Monoclinic PtPdGeSi from first principles

This crystal was derived from PtPdGeSi (Pm; itself made from PtSi by substitution) by rearranging the Pd and Pt atoms into a pattern of space group Cc.

Method
VASP relaxed the cell in PBEsol, with PBE PAW potentials (Si, Ge_d, Pd, Pt), a 500 eV cutoff, Gaussian smearing of 0.1 eV. A copy was also relaxed with the machine-learned potential PET-OMAD-S.

Computing times, on virtual CPUs of a shared server
Method | k-points | One run
PBEsol (VASP) | 5×5×5 | 2.5 min on 6 CPUs
r2SCAN (VASP) | 5×5×5 | 2.6 min on 16 CPUs
PET-OMAD-S | n/a | under 1 s on 1 CPU
One run is the wall time to compute the 16-atom cell from scratch, at fixed geometry with those k-points, plus any analysis of its bands, orbitals and charges, which differs between methods.

The density of states is a broadened average over interpolated bands, and can be 20% or more from the value at the Fermi level itself. The k-mesh alone can make changes of about 3% in the density of states, so its trend here is hardly resolved.

Structure
The crystal is monoclinic, Cc (No. 9), with a = 7.107 Å, b = 11.418 Å, c = 7.021 Å, β = 120.4°. Its sites are Si 4a (0.414, 0.0329, 0.581), 4a (0.417, 0.4649, 0.082); Ge 4a (0.083, 0.7189, 0.420), 4a (0.086, 0.2156, 0.419); Pd 4a (0.282, 0.1260, 0.810), 4a (0.218, 0.6217, 0.189); Pt 4a (0.276, 0.3834, 0.307), 4a (0.222, 0.1133, 0.192).

Stability
At 0 K, PET-OMAD-S finds no imaginary vibration in a supercell of 64 atoms.

Properties
Property | Method and value
Formation energy (eV/atom) | PBEsol gives −0.604, PET-OMAD-S gives −0.606
Volume per atom (Å³) | PBEsol gives 15.36, PET-OMAD-S gives 15.35
Bulk modulus (GPa) | PET-OMAD-S gives 159
Density of states within 0.4 eV of E_F (states/eV per atom) | PBEsol gives 0.26

It has no band gap in PBEsol.